Crystal record: CaCr3O7 (Pmmn)

The starting structure is that of SrV3O7 (Pmmn), with V replaced by Cr, and Sr replaced by Ca.

Method
VASP relaxed the atoms and the lattice in PBE+U, with PBE PAW potentials (O, Ca_pv, Cr_pv), a 520 eV cutoff, Gaussian smearing of 0.05 eV, U = 3.7 eV on Cr d and 4×2×5 k-points along the computed cell's own vectors. r2SCAN was run once at that geometry, with no U, from the same starting spins. Its potential for Cr has the 3p shell in the core. The spins are collinear and spin–orbit coupling is left out, so no moment has an orbital part. An atom's moment is the part within a sphere round it, so the atoms' moments needn't add up to the cell's. In a test, such moments on V to Ni lay typically 0.2 to 0.4 μB from measured ordered moments. In a test, a search of spin orders like the one below ended with antiparallel spins for three in four known antiferromagnets, and with parallel ones for seven in eight ferromagnets.

Computing times, on virtual CPUs of a shared server
Method | k-points | Work | Runs | Total CPU time
PBE+U (VASP) | 4×2×5 | 1 cell of 22 atoms, relaxed | 6 | 6.4 h
r2SCAN (VASP) | 4×2×5 | 1 cell of 22 atoms, fixed geometry | 1 | 74 min
A total includes any relaxation, mostly from another method's geometry, and further runs for band edges, spin states, other properties or references, whose cells and meshes can differ.

A machine-learned potential finds that the relaxed structure, once disturbed, distorts and gains about 11 meV per atom or more. The PBE+U formation energy is against the pure elements, each relaxed by the same method but with no U on Cr. It includes the fitted corrections of Wang et al. (2021) that the Materials Project uses: −0.687 eV for each O and −1.999 eV for each Cr. In a test on known compounds, such values lay typically 0.05 eV per atom from measured enthalpies, and over 0.18 in one case of ten. It doesn't show whether the crystal is stable against other compounds.

Structure
The crystal is orthorhombic (Pmmn). Its 22-atom cell in JSON:
{"lattice_angstrom": [[5.3821, 0.0, 0.0], [0.0, 10.6046, 0.0], [0.0, 0.0, 5.0624]], "species": ["O", "O", "O", "O", "O", "O", "O", "O", "O", "O", "O", "O", "O", "O", "Ca", "Ca", "Cr", "Cr", "Cr", "Cr", "Cr", "Cr"], "fractional": [[0.5, 0.0, 0.5935], [0.0, 0.5, 0.4065], [0.0, 0.1879, 0.5729], [0.5, 0.3121, 0.4271], [0.5, 0.6879, 0.4271], [0.0, 0.8121, 0.5729], [0.739, 0.1297, 0.0458], [0.239, 0.3703, 0.9542], [0.761, 0.6297, 0.9542], [0.261, 0.8703, 0.0458], [0.761, 0.3703, 0.9542], [0.261, 0.1297, 0.0458], [0.739, 0.8703, 0.0458], [0.239, 0.6297, 0.9542], [0.0, 0.0, 0.3525], [0.5, 0.5, 0.6475], [0.5, 0.0, 0.9259], [0.5, 0.2655, 0.1117], [0.5, 0.7345, 0.1117], [0.0, 0.5, 0.0741], [0.0, 0.2345, 0.8883], [0.0, 0.7655, 0.8883]]}

Spin moments in μB, in the same order of atoms:
PBE+U: −0.22 −0.22 −0.16 −0.16 −0.16 −0.16 −0.05 −0.05 −0.05 −0.05 −0.05 −0.05 −0.05 −0.05 0.04 0.04 2.30 2.19 2.19 2.30 2.19 2.19
r2SCAN: −0.14 −0.14 −0.13 −0.13 −0.13 −0.13 −0.05 −0.05 −0.05 −0.05 −0.05 −0.05 −0.05 −0.05 0.04 0.04 2.23 2.08 2.08 2.23 2.08 2.08

Results
Property | Method and value
Net spin moment of the 22-atom cell | PBE+U gives 12.00 μB, r2SCAN gives 12.00 μB
Formation energy | PBE+U gives −2.153 eV/atom
Volume | PBE+U gives 13.13 Å³ per atom

In PBE+U the state given has parallel spins, and a gap at the computed k-points. Its spins started with sizes of 4 μB on Cr. The crystal was first relaxed from a start with parallel spins, and two other patterns of signs were then tried at that geometry. The first state is the one given. The nearest other had antiparallel spins that cancel, and lay 12 meV per atom of Cr above it. An order that wasn't tried may lie lower. The relaxation kept the symmetry of the atoms and their starting spins. Any distortions of under 0.02 Å were then averaged out.